Relaxed structures: Mo2S3Se

In Mo2S3Se, one Se atom in 4 was replaced by Cl, Sb or Te. All runs used one cell of 24 atoms, in which the atoms and the lattice relaxed.

Cl substituting for Se in Mo2S3Se (Pmm2), 1 in 4, spin-polarized, relaxed in PBE+D3(BJ) (VASP):
24
Lattice="-3.1664 -0.0008 -5.4873 3.1664 -0.0008 -5.4873 0 -12.2207 -0.0017" pbc="T T T"
Cl 0 -10.551 -9.138
Mo 0 -6.118 -9.146
Se 0 -1.709 -9.136
Mo 0 -12.206 -7.28
S 0 -7.683 -7.318
S 0 -4.556 -7.316
S -1.591 -10.633 -6.409
S 1.591 -10.633 -6.409
Mo -1.584 -6.119 -6.406
Mo 1.584 -6.119 -6.406
S -1.564 -1.563 -6.395
S 1.564 -1.563 -6.395
Mo -1.59 -12.208 -4.613
Mo 1.59 -12.208 -4.613
S -1.585 -7.678 -4.576
S 1.585 -7.678 -4.576
S -1.583 -4.559 -4.578
S 1.583 -4.559 -4.578
Mo 0 -6.118 -3.658
Se 0 -1.696 -3.669
Se 0 -10.503 -3.65
Mo 0 -12.216 -1.795
S 0 -7.681 -1.829
S 0 -4.553 -1.829

Sb substituting for Se in Mo2S3Se (Pmm2), 1 in 4, spin-polarized, relaxed in PBE+D3(BJ) (VASP):
24
Lattice="-3.1791 -0.0004 -5.5016 3.1791 -0.0004 -5.5016 0 -12.4244 -0.0008" pbc="T T T"
Sb 0 -10.432 -9.164
Mo 0 -6.19 -9.168
Se 0 -1.758 -9.168
S 0 -7.743 -7.328
S 0 -4.629 -7.334
Mo 0 -0.067 -7.317
S -1.594 -10.914 -6.424
S 1.594 -10.914 -6.424
Mo -1.591 -6.185 -6.421
Mo 1.591 -6.185 -6.421
S -1.592 -1.618 -6.424
S 1.592 -1.618 -6.424
S -1.585 -7.74 -4.588
S 1.585 -7.74 -4.588
S -1.591 -4.632 -4.586
S 1.591 -4.632 -4.586
Mo -1.599 -0.065 -4.612
Mo 1.599 -0.065 -4.612
Se 0 -10.764 -3.66
Mo 0 -6.184 -3.664
Se 0 -1.758 -3.666
S 0 -7.75 -1.831
S 0 -4.628 -1.831
Mo 0 -0.044 -1.806

Te substituting for Se in Mo2S3Se (Pmm2), 1 in 4, relaxed in PBE+D3(BJ) (VASP):
24
Lattice="-3.1914 -0.0007 -5.5197 3.1914 -0.0007 -5.5197 0 -12.4055 -0.0016" pbc="T T T"
Te 0 -10.537 -9.2
Mo 0 -6.178 -9.196
Se 0 -1.73 -9.2
S 0 -4.619 -7.357
S 0 -7.725 -7.347
Mo 0 -0.057 -7.318
S -1.595 -10.894 -6.447
S 1.595 -10.894 -6.447
Mo -1.597 -6.171 -6.44
Mo 1.597 -6.171 -6.44
S -1.602 -1.617 -6.448
S 1.602 -1.617 -6.448
S -1.589 -7.721 -4.603
S 1.589 -7.721 -4.603
S -1.598 -4.622 -4.599
S 1.598 -4.622 -4.599
Mo -1.583 -0.056 -4.641
Mo 1.583 -0.056 -4.641
Se 0 -10.751 -3.681
Mo 0 -6.17 -3.675
Se 0 -1.753 -3.674
S 0 -7.731 -1.836
S 0 -4.616 -1.835
Mo 0 -0.046 -1.813
